Relaxed structures: Hg2CdSeTe2

In Hg2CdSeTe2, every Cd atom was replaced by Be or Mg. Each began in the structure of Hg2CdSeTe2, and the atoms and the lattice relaxed within its symmetry.

Hg2CdSeTe2 (P3m1), relaxed in vdW-DF3-opt2 (Quantum ESPRESSO):
{"group": "P3m1", "cell": {"a": 4.565, "c": 11.17}, "sites": [["Cd", "1a", 0, 0, 0.9856], ["Hg", "1b", "1/3", "2/3", 0.6801], ["Hg", "1c", "2/3", "1/3", 0.3339], ["Se", "1b", "1/3", "2/3", 0.9214], ["Te", "1a", 0, 0, 0.2412], ["Te", "1c", "2/3", "1/3", 0.5878]]}

Hg2CdSeTe2 (P3m1), relaxed in LDA (GPAW):
{"group": "P3m1", "cell": {"a": 4.453, "c": 10.885}, "sites": [["Cd", "1a", 0, 0, 0.9863], ["Hg", "1b", "1/3", "2/3", 0.6791], ["Hg", "1c", "2/3", "1/3", 0.3338], ["Se", "1b", "1/3", "2/3", 0.9216], ["Te", "1a", 0, 0, 0.2415], ["Te", "1c", "2/3", "1/3", 0.5878]]}

Hg2CdSeTe2 (P3m1), relaxed in HSE06 (VASP):
{"group": "P3m1", "cell": {"a": 4.552, "c": 11.105}, "sites": [["Cd", "1a", 0, 0, 0.9868], ["Hg", "1b", "1/3", "2/3", 0.6775], ["Hg", "1c", "2/3", "1/3", 0.3338], ["Se", "1b", "1/3", "2/3", 0.92], ["Te", "1a", 0, 0, 0.2434], ["Te", "1c", "2/3", "1/3", 0.5885]]}

Hg2CdSeTe2 (P3m1), relaxed in WC (SIESTA):
{"group": "P3m1", "cell": {"a": 4.537, "c": 11.032}, "sites": [["Cd", "1a", 0, 0, 0.9854], ["Hg", "1b", "1/3", "2/3", 0.6798], ["Hg", "1c", "2/3", "1/3", 0.3325], ["Se", "1b", "1/3", "2/3", 0.9221], ["Te", "1a", 0, 0, 0.2422], ["Te", "1c", "2/3", "1/3", 0.588]]}

Hg2BeSeTe2 (P3m1), unstable to distortion according to a learned potential, relaxed in LDA (GPAW):
{"group": "P3m1", "cell": {"a": 4.245, "c": 10.616}, "sites": [["Be", "1a", 0, 0, 0.9896], ["Hg", "1b", "1/3", "2/3", 0.6967], ["Hg", "1c", "2/3", "1/3", 0.3268], ["Se", "1b", "1/3", "2/3", 0.9416], ["Te", "1a", 0, 0, 0.2132], ["Te", "1c", "2/3", "1/3", 0.5821]]}

Hg2BeSeTe2 (P3m1), unstable to distortion according to a learned potential, relaxed in HSE06 (VASP):
{"group": "P3m1", "cell": {"a": 4.324, "c": 10.795}, "sites": [["Be", "1a", 0, 0, 0.9918], ["Hg", "1b", "1/3", "2/3", 0.6959], ["Hg", "1c", "2/3", "1/3", 0.3262], ["Se", "1b", "1/3", "2/3", 0.9402], ["Te", "1a", 0, 0, 0.2136], ["Te", "1c", "2/3", "1/3", 0.5822]]}

Hg2MgSeTe2 (P3m1), relaxed in vdW-DF3-opt2 (Quantum ESPRESSO):
{"group": "P3m1", "cell": {"a": 4.532, "c": 11.05}, "sites": [["Hg", "1b", "1/3", "2/3", 0.6842], ["Hg", "1c", "2/3", "1/3", 0.3313], ["Mg", "1a", 0, 0, 0.9806], ["Se", "1b", "1/3", "2/3", 0.9299], ["Te", "1a", 0, 0, 0.2358], ["Te", "1c", "2/3", "1/3", 0.5881]]}

Hg2MgSeTe2 (P3m1), relaxed in LDA (GPAW):
{"group": "P3m1", "cell": {"a": 4.444, "c": 10.768}, "sites": [["Hg", "1b", "1/3", "2/3", 0.682], ["Hg", "1c", "2/3", "1/3", 0.3315], ["Mg", "1a", 0, 0, 0.9805], ["Se", "1b", "1/3", "2/3", 0.9288], ["Te", "1a", 0, 0, 0.2384], ["Te", "1c", "2/3", "1/3", 0.5888]]}

Hg2MgSeTe2 (P3m1), relaxed in HSE06 (VASP):
{"group": "P3m1", "cell": {"a": 4.516, "c": 11.005}, "sites": [["Hg", "1b", "1/3", "2/3", 0.6821], ["Hg", "1c", "2/3", "1/3", 0.3314], ["Mg", "1a", 0, 0, 0.9822], ["Se", "1b", "1/3", "2/3", 0.9275], ["Te", "1a", 0, 0, 0.2381], ["Te", "1c", "2/3", "1/3", 0.5888]]}

Hg2MgSeTe2 (P3m1), relaxed in WC (SIESTA):
{"group": "P3m1", "cell": {"a": 4.529, "c": 10.871}, "sites": [["Hg", "1b", "1/3", "2/3", 0.6831], ["Hg", "1c", "2/3", "1/3", 0.3296], ["Mg", "1a", 0, 0, 0.9789], ["Se", "1b", "1/3", "2/3", 0.93], ["Te", "1a", 0, 0, 0.2386], ["Te", "1c", "2/3", "1/3", 0.5897]]}

Hg2MgSeTe2 (P3m1), held on the lattice of Hg2CdSeTe2, relaxed in r2SCAN (VASP):
{"group": "P3m1", "cell": {"a": 4.554, "c": 11.139}, "sites": [["Hg", "1b", "1/3", "2/3", 0.6819], ["Hg", "1c", "2/3", "1/3", 0.3315], ["Mg", "1a", 0, 0, 0.9825], ["Se", "1b", "1/3", "2/3", 0.9275], ["Te", "1a", 0, 0, 0.238], ["Te", "1c", "2/3", "1/3", 0.5886]]}

Hg2MgSeTe2 (P3m1), held on the lattice of Hg2CdSeTe2, relaxed in PBEsol (Quantum ESPRESSO):
{"group": "P3m1", "cell": {"a": 4.52, "c": 11.05}, "sites": [["Hg", "1b", "1/3", "2/3", 0.6829], ["Hg", "1c", "2/3", "1/3", 0.3321], ["Mg", "1a", 0, 0, 0.9817], ["Se", "1b", "1/3", "2/3", 0.9269], ["Te", "1a", 0, 0, 0.2382], ["Te", "1c", "2/3", "1/3", 0.5882]]}

Hg2MgSeTe2 (P3m1), held on the lattice of Hg2CdSeTe2, relaxed in LDA (GPAW):
{"group": "P3m1", "cell": {"a": 4.453, "c": 10.886}, "sites": [["Hg", "1b", "1/3", "2/3", 0.6818], ["Hg", "1c", "2/3", "1/3", 0.3324], ["Mg", "1a", 0, 0, 0.9818], ["Se", "1b", "1/3", "2/3", 0.927], ["Te", "1a", 0, 0, 0.2388], ["Te", "1c", "2/3", "1/3", 0.5882]]}

Hg2MgSeTe2 (P3m1), held on the lattice of Hg2CdSeTe2, relaxed in HSE06 (VASP):
{"group": "P3m1", "cell": {"a": 4.552, "c": 11.105}, "sites": [["Hg", "1b", "1/3", "2/3", 0.6814], ["Hg", "1c", "2/3", "1/3", 0.3315], ["Mg", "1a", 0, 0, 0.983], ["Se", "1b", "1/3", "2/3", 0.9264], ["Te", "1a", 0, 0, 0.2389], ["Te", "1c", "2/3", "1/3", 0.5888]]}
